Relaxed structures from a DFT study of interstitial Mn in Ga2O3 (C2/m)

They can include metastable forms and reference structures, such as a clean host or a free molecule. Learned potentials proposed many of the starting structures, and made any amorphous part.

A periodic cell (Ga32MnO48, charge +3, net moment 4 μB), relaxed in HSE06:
81
Lattice="7.5168 1.5199 -5.6385 -6.1282 7.5993 -0.0024 4.7396 7.5993 5.6432" pbc="T T T"
O 3.394 6.084 -5.273
Ga 5.279 3.016 -4.561
Ga 5.303 6.089 -4.548
O 7.387 3.217 -4.398
O 1.134 7.676 -4.298
Ga 2.15 9.178 -4.013
Ga 2.042 6.137 -3.95
Ga 8.607 4.567 -3.71
O 5.023 4.555 -3.457
O 5.054 1.527 -3.433
O 5.045 7.58 -3.427
O 2.685 3.022 -2.197
O 2.616 6.104 -2.233
O 8.694 7.582 -2.214
O 2.556 9.159 -2.227
O 2.71 12.165 -1.994
Ga 5.492 4.553 -1.673
Ga -0.605 9.087 -1.661
Ga 5.354 10.598 -1.709
Ga -0.608 5.996 -1.637
Ga 5.506 7.606 -1.647
O 6.278 12.172 -1.46
O 0.41 4.458 -1.393
O 6.482 6.072 -1.394
O 0.343 7.549 -1.367
O 6.481 9.16 -1.419
O 0.352 10.636 -1.402
Ga 2.36 1.449 -1.124
Ga 2.345 4.594 -1.107
Ga 2.251 7.609 -1.073
Ga 8.375 9.092 -1.039
Ga 8.347 6.114 -0.947
Ga 2.222 10.604 -0.948
Ga 7.932 12.144 -0.732
O 4.161 4.554 -0.367
O -1.99 5.968 -0.36
O 4.138 7.605 -0.376
O -1.958 9.079 -0.37
O 10.254 9.203 -0.381
Mn 0.011 3.015 -0.308
O 4.122 10.598 -0.337
O 4.12 13.734 -0.314
O 2.09 6.082 0.332
O -4.024 7.559 0.33
O 2.099 3.025 0.363
O 8.21 7.619 0.377
O 2.055 9.096 0.366
O 8.123 10.625 0.388
O 2.062 12.161 0.424
Ga -2.168 7.575 1.04
Ga 3.995 9.072 1.006
Ga -2.134 10.628 0.995
Ga 3.993 12.177 1.011
Ga 3.931 6.09 1.052
Ga 3.971 15.192 1.085
O -0.128 4.386 1.254
O 5.906 12.169 1.315
O 5.838 6.068 1.39
O -0.27 7.533 1.388
O 5.877 9.079 1.38
O -0.278 10.604 1.362
Ga 0.763 6.027 1.633
Ga 0.674 9.062 1.601
Ga 0.657 12.148 1.622
Ga 6.858 7.57 1.661
Ga 6.768 10.614 1.754
O 3.69 10.626 2.131
O 3.512 4.542 2.167
O 3.608 7.616 2.223
O -2.599 9.112 2.157
O 3.68 13.646 2.232
O 1.226 9.247 3.409
O 1.224 11.995 3.426
O 1.255 15.115 3.411
Ga 2.548 10.622 3.45
Ga -2.17 12.226 3.934
Ga 4.134 7.648 3.982
O -1.048 13.666 4.214
O 5.17 9.159 4.258
Ga 0.849 13.67 4.616
O 2.702 10.626 5.295

A periodic cell (Ga32MnO48, charge +4, atomic moments summing to 2.9 μB), relaxed in r2SCAN:
81
Lattice="7.5168 1.5199 -5.6385 -6.1282 7.5993 -0.0024 4.7396 7.5993 5.6432" pbc="T T T"
O 3.445 6.014 -5.276
Ga 5.287 2.934 -4.631
Ga 5.297 6.121 -4.617
O 7.329 3.156 -4.38
O 1.182 7.697 -4.277
Ga 2.249 9.2 -3.971
Ga 2.088 6.147 -3.939
O 5.026 1.499 -3.435
O 5.247 4.527 -3.431
O 5.012 7.564 -3.436
Ga 7.283 4.531 -3.056
O 2.806 3.072 -2.252
O 2.675 6.075 -2.211
O 8.7 7.524 -2.18
O 2.591 9.153 -2.177
O 2.643 12.142 -2.052
Ga 5.513 7.558 -1.666
Ga -0.591 9.083 -1.669
Ga 5.342 10.546 -1.714
Ga -0.595 5.992 -1.621
Ga 5.234 4.503 -1.533
O 6.471 5.937 -1.511
O 0.365 10.709 -1.529
O 6.229 12.147 -1.493
O 0.367 7.547 -1.365
O 6.489 9.116 -1.407
O 0.375 4.411 -1.317
Ga 2.413 1.499 -1.144
Ga 2.288 4.576 -1.089
Ga 8.381 9.051 -1.054
Ga 2.271 7.599 -1.039
Ga 8.4 6.064 -0.896
Ga 2.288 10.602 -0.904
Ga 7.889 12.136 -0.828
O -1.991 5.982 -0.376
O 4.173 7.575 -0.352
O -1.928 9.102 -0.358
O 10.26 9.154 -0.395
O -1.751 2.993 -0.322
O 4.154 10.593 -0.313
O 4.145 13.704 -0.272
O 4.044 4.521 -0.229
Mn 0.172 2.991 -0.128
O 1.977 2.995 0.198
O 2.083 6.094 0.342
O -3.999 7.556 0.322
O 8.22 7.591 0.373
O 2.061 9.097 0.384
O 8.178 10.663 0.356
O 2.077 12.138 0.46
Ga -2.134 7.57 1.027
Ga 4.028 9.069 1.02
Ga 4.03 12.153 1.048
Ga 3.922 6.102 1.108
Ga -2.275 10.617 1.133
Ga 4.007 15.164 1.11
O -0.197 4.384 1.261
O -0.326 10.586 1.341
O 5.938 12.18 1.327
O 5.852 6.046 1.361
O -0.248 7.484 1.417
O 5.909 9.084 1.394
Ga 0.658 9.051 1.61
Ga 0.81 5.966 1.668
Ga 6.873 7.555 1.658
Ga 6.82 10.621 1.722
Ga 0.648 12.106 1.651
O 3.743 10.609 2.148
O 3.495 4.574 2.204
O -2.608 9.053 2.158
O 3.622 7.633 2.256
O 3.69 13.626 2.255
O 1.246 9.247 3.431
O 1.259 15.134 3.412
Ga 2.635 10.589 3.501
O 1.251 11.948 3.464
Ga 4.171 7.654 4.012
Ga -2.183 12.23 3.956
O -1.024 13.655 4.225
O 5.173 9.205 4.326
Ga 0.857 13.693 4.617

A periodic cell (Ga32MnO48, charge +2, atomic moments summing to 4.7 μB), relaxed in r2SCAN:
81
Lattice="7.5168 1.5199 -5.6385 -6.1282 7.5993 -0.0024 4.7396 7.5993 5.6432" pbc="T T T"
O 3.436 6.091 -5.293
Ga 5.371 6.021 -4.741
Ga 5.31 3.067 -4.561
O 7.209 3.05 -4.268
O 1.054 7.581 -4.309
Ga 2.005 6.031 -4.095
Ga 8.257 4.532 -3.97
Ga 2.022 9.111 -4.045
O 4.938 1.522 -3.471
O 5.263 7.603 -3.534
O 4.977 4.617 -3.446
O 2.497 6.059 -2.299
O 2.583 3.021 -2.231
Mn 3.872 7.505 -2.235
O 8.437 7.59 -2.232
O 2.493 9.036 -2.223
O 2.609 12.105 -2.207
Ga 6.495 7.617 -2.142
Ga 5.429 4.569 -1.67
Ga -0.737 6.028 -1.739
Ga -0.752 9.147 -1.71
Ga 5.394 10.638 -1.663
O 0.299 4.542 -1.405
O 0.185 7.588 -1.389
O 0.289 10.633 -1.407
O 6.41 12.157 -1.393
O 6.493 6.019 -1.3
O 6.492 9.204 -1.294
Ga 2.196 1.514 -1.079
Ga 2.217 4.524 -1.108
Ga 8.403 5.963 -0.969
Ga 2.185 10.624 -1.042
Ga 8.4 9.235 -0.939
Ga 1.916 7.661 -0.74
O 4.078 4.582 -0.39
O -2.026 6.064 -0.399
O -2.049 9.136 -0.382
O 10.235 9.114 -0.364
O 4.055 10.581 -0.369
O 4.104 13.675 -0.393
O 3.933 7.613 -0.286
O 2.038 3.021 0.335
O 2.013 6.022 0.262
O 8.174 7.601 0.334
O -4.079 7.559 0.373
O 1.923 9.186 0.396
O 8.183 10.685 0.39
O 2.037 12.118 0.372
Ga -2.158 7.657 0.904
Ga 3.963 6.099 1.005
Ga 3.905 15.19 1.023
Ga 3.921 9.075 1.053
Ga -2.249 10.658 1.057
Ga 3.905 12.093 1.052
O 5.797 12.099 1.323
O -0.267 4.534 1.388
O 5.837 6.08 1.373
O -0.254 7.579 1.38
O 5.821 9.092 1.381
O -0.352 10.669 1.376
Ga 0.774 6.036 1.549
Ga 6.841 7.591 1.648
Ga 0.63 9.165 1.743
Ga 6.814 10.605 1.656
Ga 0.686 12.161 1.667
O 3.551 13.65 2.146
O 3.494 4.6 2.173
O 3.49 7.562 2.218
O -2.539 9.078 2.185
O 3.553 10.591 2.197
O 1.19 12.165 3.426
O 1.194 15.197 3.425
O 1.204 9.155 3.462
Ga -2.086 12.159 3.926
Ga 4.046 7.581 3.959
Ga 4.054 10.606 3.955
O 5.042 9.093 4.276
O -1.087 13.665 4.253
Ga 0.802 10.672 4.577
Ga 0.81 13.684 4.567
O 2.716 10.627 5.259

A periodic cell (Ga32MnO48, charge +1, atomic moments summing to 3.8 μB), relaxed in r2SCAN:
81
Lattice="7.5168 1.5199 -5.6385 -6.1282 7.5993 -0.0024 4.7396 7.5993 5.6432" pbc="T T T"
O 3.433 6.124 -5.277
Ga 5.285 3.029 -4.594
Ga 5.292 6.124 -4.61
O 1.038 7.509 -4.34
O 7.179 3.029 -4.24
Ga 1.978 9.042 -4.107
Ga 2.107 6.054 -3.967
O 4.896 1.473 -3.488
O 4.902 4.587 -3.502
O 4.97 7.616 -3.429
O 8.785 4.822 -2.415
O 2.63 8.838 -2.399
O 2.623 3.026 -2.183
O 2.574 6.027 -2.197
O 8.747 7.616 -2.216
Mn 3.239 10.627 -2.187
Ga 5.267 4.618 -1.724
Ga -0.713 6.049 -1.674
Ga 5.424 7.591 -1.662
Ga -0.868 9.027 -1.706
O -0.01 10.622 -1.454
Ga 5.768 10.654 -1.537
O 0.289 4.531 -1.404
O 6.399 6.045 -1.41
O 0.261 7.597 -1.4
O 6.521 9.033 -1.35
O 6.533 12.272 -1.381
Ga 8.312 6.098 -1.087
Ga 2.176 7.548 -1.068
Ga 2.186 1.525 -1.031
Ga 2.181 4.538 -1.034
Ga 8.408 9.093 -1.024
Ga 1.601 10.636 -0.567
O -2.038 6.114 -0.358
O 4.078 7.622 -0.368
O 10.252 9.116 -0.354
O 4.289 10.633 -0.365
O 4.072 13.625 -0.378
O 4.055 4.592 -0.327
O -2.065 9.102 -0.275
O 2.037 3.028 0.348
O -4.109 7.619 0.346
O 8.171 7.569 0.336
O 2.015 6.077 0.353
O 1.986 9.034 0.407
O 8.16 10.641 0.357
O 1.976 12.232 0.413
Ga 3.908 6.101 1.046
Ga 3.967 9.117 1.001
Ga -2.173 10.662 1.036
Ga 3.955 12.139 1.012
Ga 3.89 15.138 1.036
Ga -2.209 7.595 1.061
O -0.341 4.62 1.3
O -0.199 10.646 1.292
O 5.819 6.133 1.379
O -0.315 7.601 1.408
O 5.858 9.123 1.401
O 5.855 12.139 1.385
Ga 0.601 3.089 1.524
Ga 0.698 6.09 1.671
Ga 6.863 7.617 1.671
Ga 6.862 10.634 1.698
Ga 0.69 9.08 1.756
Ga 0.656 12.23 1.758
O 3.533 10.621 2.146
O 3.663 4.564 2.197
O 3.545 7.625 2.184
O 3.556 13.633 2.196
O -2.455 9.149 2.32
O 1.226 15.226 3.44
O 1.159 9.138 3.496
O 1.243 12.201 3.469
Ga 4.041 7.615 3.944
Ga 4.016 10.632 3.918
Ga -2.097 12.198 3.984
O -1.077 13.71 4.245
O 5.03 9.134 4.261
Ga 0.889 10.693 4.637
Ga 0.827 13.717 4.598
O 2.732 10.64 5.277

A periodic cell (Ga32MnO48, charge +2, net moment 5 μB), relaxed in DD-RSH-CAM:
81
Lattice="7.5168 1.5199 -5.6385 -6.1282 7.5993 -0.0024 4.7396 7.5993 5.6432" pbc="T T T"
O 3.422 6.079 -5.245
Ga 5.333 3.035 -4.574
Ga 5.337 6.042 -4.587
O 7.231 3.049 -4.261
O 1.099 7.619 -4.284
Ga 2.069 6.108 -3.955
Ga 2.073 9.131 -3.961
Ga 8.208 4.557 -3.929
O 4.988 7.562 -3.468
O 5.001 1.522 -3.43
O 5.004 4.553 -3.429
O 2.515 6.127 -2.187
O 8.604 7.637 -2.18
O 2.567 9.151 -2.21
O 2.566 12.124 -2.163
O 2.517 3.07 -2.144
Ga 5.448 4.56 -1.659
Ga -0.678 6.111 -1.654
Ga 5.503 7.557 -1.734
Ga -0.703 9.13 -1.642
Ga 5.363 10.682 -1.533
O 6.462 6.054 -1.366
O 0.288 7.626 -1.366
O 6.369 9.142 -1.372
O 0.276 10.641 -1.356
O 6.379 12.184 -1.373
O 0.322 4.621 -1.309
Ga 2.216 1.531 -1.015
Ga 2.213 4.624 -1.042
Ga 8.357 6.062 -1.043
Ga 2.186 7.64 -1.04
Ga 2.151 10.619 -1
Ga 8.278 9.067 -0.901
O 4.082 4.601 -0.378
O -2.065 6.038 -0.407
O 4.199 7.544 -0.403
O 10.203 9.164 -0.397
O 4.075 13.693 -0.355
O -2.056 9.115 -0.347
O 4.113 10.683 -0.277
O 2.231 9.106 0.282
O 2.044 3.043 0.421
O 2.079 6.136 0.396
O -4.091 7.606 0.389
O 8.188 7.598 0.399
O 8.169 10.657 0.415
O 2.056 12.128 0.416
Ga 4.226 9.054 0.735
Ga -2.256 7.476 0.927
Ga 3.954 6.102 1.044
Ga -2.256 10.759 0.964
Ga 3.924 12.184 1.108
Ga 3.945 15.203 1.071
O -0.359 7.526 1.307
O -0.355 10.688 1.317
O -0.27 4.556 1.387
O 5.85 6.09 1.401
O 5.954 9.129 1.369
O 5.846 12.173 1.396
Ga 0.715 6.081 1.661
Ga 6.872 7.575 1.706
Ga 6.857 10.684 1.733
Ga 0.682 12.153 1.669
O 3.582 4.612 2.207
O 3.672 7.693 2.222
O -2.275 9.13 2.246
Ga -0.388 9.099 2.152
Mn 2.266 9.218 2.246
O 3.61 13.696 2.223
O 3.664 10.656 2.302
O 0.838 9.118 3.523
O 1.093 12.104 3.452
O 1.129 15.197 3.476
Ga 4.121 7.61 4.043
Ga -2.117 12.191 3.98
Ga 4.138 10.691 4.093
O 5.065 9.14 4.323
O -1.092 13.672 4.282
Ga 0.806 13.653 4.57
Ga 0.747 10.696 4.746
O 2.691 10.628 5.271
